Computed properties of Cs3Ag3Bi2 (P-6m2)

Cs3Ag3Bi2 was modelled from K3Na3Bi2 (P-6m2; itself made from Na3Bi by substitution) by replacing Na by Ag, then replacing K by Cs.

Method
The geometry is from r2SCAN (our DFT code, 500 eV cutoff) under symmetry constraints. Values from PBEsol (VASP), the machine-learned potential PET-OMAD-S and PBE (our DFT code) follow a separate relaxation.

Computing times, on virtual CPUs of a shared Intel Xeon (Granite Rapids) server
Method | k-points | One run
r2SCAN (our DFT code) | 8×8×4 | 2.9 min on 2 CPUs
r2SCAN (VASP) | 8×8×4 | not given
PBEsol (VASP) | 8×8×4 | not given
PBE (our DFT code) | 8×8×4 | 98 s on 1 CPU
LAK (VASP) | 8×8×4 | not given
HSE06 (our DFT code) | 5×5×2 | 2.5 min on 4 CPUs
PET-OMAD-S | n/a | under 1 s on 1 CPU
One run is the wall time to compute the 8-atom cell from scratch, at fixed geometry with those k-points, plus any analysis of its bands, orbitals and charges, which differs between methods.

A machine-learned potential finds that this structure, once disturbed, distorts and gains at least 323 meV per atom.

Properties
Formation energy (eV/atom): r2SCAN gives 0.146, PBEsol gives 0.218, PET-OMAD-S gives 0.211, PBE gives 0.146
Volume per atom (Å³): r2SCAN gives 41.69, PBEsol gives 38.95, PET-OMAD-S gives 38.63, PBE gives 43.71

It has no band gap in r2SCAN. Local-orbital LDA in the program SIESTA disagrees on the volume per atom, giving 35.36 Å³.

Stability
At 0 K, PET-OMAD-S finds it unstable, with imaginary vibration at the zone centre (down to 59i cm⁻¹). In r2SCAN it is unstable against its elements.

Structure
The crystal is hexagonal (P-6m2). Its primitive cell in POSCAR format:
Cs3Ag3Bi2
1.0
5.8135 0 0
-2.9068 5.0347 0
0 0 11.3939
Ag Cs Bi
3 3 2
Direct
0.3333 0.6667 0.6173
0 0 0
0.3333 0.6667 0.3827
0.6667 0.3333 0.1703
0 0 0.5
0.6667 0.3333 0.8297
0.6667 0.3333 0.5
0.3333 0.6667 0